Relaxed structures: Al6BP7

In Al6BP7, every P atom was replaced by As or Sb. Each began in the structure of Al6BP7, and the atoms and the lattice relaxed within its symmetry.

Al6BP7 (R3m), relaxed in PBEsol (VASP):
{"group": "R3m", "cell": {"a": 3.778, "c": 65.36}, "sites": [["Al", "3a", 0, 0, 0.0034], ["Al", "3a", 0, 0, 0.1409], ["Al", "3a", 0, 0, 0.2878], ["Al", "3a", 0, 0, 0.4252], ["Al", "3a", 0, 0, 0.5722], ["Al", "3a", 0, 0, 0.8565], ["B", "3a", 0, 0, 0.7155], ["P", "3a", 0, 0, 0.0397], ["P", "3a", 0, 0, 0.177], ["P", "3a", 0, 0, 0.3239], ["P", "3a", 0, 0, 0.4613], ["P", "3a", 0, 0, 0.6083], ["P", "3a", 0, 0, 0.7456], ["P", "3a", 0, 0, 0.8926]]}

Al6BAs7 (R3m), relaxed in PBEsol (VASP):
{"group": "R3m", "cell": {"a": 3.933, "c": 67.891}, "sites": [["Al", "3a", 0, 0, 0.1435], ["Al", "3a", 0, 0, 0.4279], ["Al", "3a", 0, 0, 0.5745], ["Al", "3a", 0, 0, 0.7124], ["Al", "3a", 0, 0, 0.859], ["Al", "3a", 0, 0, 0.9969], ["As", "3a", 0, 0, 0.1073], ["As", "3a", 0, 0, 0.254], ["As", "3a", 0, 0, 0.3918], ["As", "3a", 0, 0, 0.5384], ["As", "3a", 0, 0, 0.6763], ["As", "3a", 0, 0, 0.8229], ["As", "3a", 0, 0, 0.9605], ["B", "3a", 0, 0, 0.2846]]}

Al6BSb7 (R3m), relaxed in PBEsol (VASP):
{"group": "R3m", "cell": {"a": 4.271, "c": 73.796}, "sites": [["Al", "3a", 0, 0, 0.0032], ["Al", "3a", 0, 0, 0.1411], ["Al", "3a", 0, 0, 0.2877], ["Al", "3a", 0, 0, 0.4255], ["Al", "3a", 0, 0, 0.5721], ["Al", "3a", 0, 0, 0.8566], ["B", "3a", 0, 0, 0.715], ["Sb", "3a", 0, 0, 0.0394], ["Sb", "3a", 0, 0, 0.1772], ["Sb", "3a", 0, 0, 0.3237], ["Sb", "3a", 0, 0, 0.4616], ["Sb", "3a", 0, 0, 0.6082], ["Sb", "3a", 0, 0, 0.746], ["Sb", "3a", 0, 0, 0.8927]]}

Al6BAs7 (R3m), held on the lattice of Al6BP7, relaxed in r2SCAN (VASP):
{"group": "R3m", "cell": {"a": 3.786, "c": 65.298}, "sites": [["Al", "3a", 0, 0, 0.1434], ["Al", "3a", 0, 0, 0.4278], ["Al", "3a", 0, 0, 0.5744], ["Al", "3a", 0, 0, 0.7123], ["Al", "3a", 0, 0, 0.8589], ["Al", "3a", 0, 0, 0.9969], ["As", "3a", 0, 0, 0.1073], ["As", "3a", 0, 0, 0.254], ["As", "3a", 0, 0, 0.3918], ["As", "3a", 0, 0, 0.5383], ["As", "3a", 0, 0, 0.6763], ["As", "3a", 0, 0, 0.8229], ["As", "3a", 0, 0, 0.9607], ["B", "3a", 0, 0, 0.285]]}

Al6BAs7 (R3m), held on the lattice of Al6BP7, relaxed in PBEsol (VASP):
{"group": "R3m", "cell": {"a": 3.778, "c": 65.36}, "sites": [["Al", "3a", 0, 0, 0.0033], ["Al", "3a", 0, 0, 0.1411], ["Al", "3a", 0, 0, 0.2878], ["Al", "3a", 0, 0, 0.4256], ["Al", "3a", 0, 0, 0.5722], ["Al", "3a", 0, 0, 0.8567], ["As", "3a", 0, 0, 0.0395], ["As", "3a", 0, 0, 0.1771], ["As", "3a", 0, 0, 0.3238], ["As", "3a", 0, 0, 0.4615], ["As", "3a", 0, 0, 0.6082], ["As", "3a", 0, 0, 0.7458], ["As", "3a", 0, 0, 0.8926], ["B", "3a", 0, 0, 0.7148]]}
